Ca4RuIr3Ga2Si2 (Fmm2)

This crystal was built from Ca2Ir2GaSi (P4mm) by replacing 25% of the Ir by Ru in an ordered pattern.

We optimised the atoms and lattice with plane-wave r2SCAN in our DFT code, keeping the symmetry. For comparison we relaxed it with PBEsol (our DFT code) and the machine-learned potential PET-MAD-S 1.6.

Computing times, on virtual CPUs of a shared AMD EPYC server
Method | k-points | One run
r2SCAN (our DFT code) | 5×5×5 | 1.9 min on 1 CPU
PBEsol (our DFT code) | 5×5×5 | 70 s on 1 CPU
r2SCAN+rVV10 (VASP) | 5×5×5 | not given
PET-MAD-S 1.6 | n/a | under 1 s on 1 CPU
One run is the wall time to compute the 12-atom cell from scratch, at fixed geometry with those k-points, plus any analysis of its bands, orbitals and charges, which differs between methods.

The density of states is a broadened average over interpolated bands, and can be 20% or more from the value at the Fermi level itself.

The crystal is orthorhombic (Fmm2). Its primitive cell in POSCAR format:
Ca4RuIr3Ga2Si2
1.0
-4.2377 4.2391 0
-4.2377 -4.2391 0
4.2377 0 6.8442
Si Ca Ga Ru Ir
2 4 2 1 3
Direct
0.4207 0.9261 0.8469
0.9261 0.4207 0.8469
0.9976 0.9976 0.9946
0.497 0.497 0.9946
0.1808 0.6788 0.3595
0.6788 0.1808 0.3595
0.2381 0.2381 0.4814
0.7434 0.7434 0.4814
0.0922 0.0922 0.6844
0.5924 0.5924 0.6849
0.5921 0.0921 0.6841
0.0921 0.5921 0.6841

Property | Method and value
Formation energy (eV/atom) | r2SCAN gives −0.750, PBEsol gives −0.672, PET-MAD-S 1.6 gives −0.724
Volume per atom (Å³) | r2SCAN gives 20.49, PBEsol gives 20.07, PET-MAD-S 1.6 gives 20.74
Bulk modulus (GPa) | PBEsol gives 72, PET-MAD-S 1.6 gives 52
Density of states within 0.4 eV of E_F (states/eV per atom) | r2SCAN gives 0.36, PBEsol gives 0.42
Shear modulus (GPa) | PBEsol gives 47, PET-MAD-S 1.6 gives 42

It has no band gap in r2SCAN.

At 0 K, r2SCAN finds no imaginary vibration at the zone centre. Its r2SCAN energy of mixing from Ca2Ir2GaSi and Ca2Ru2GaSi in the P4mm structure is −13 meV/atom.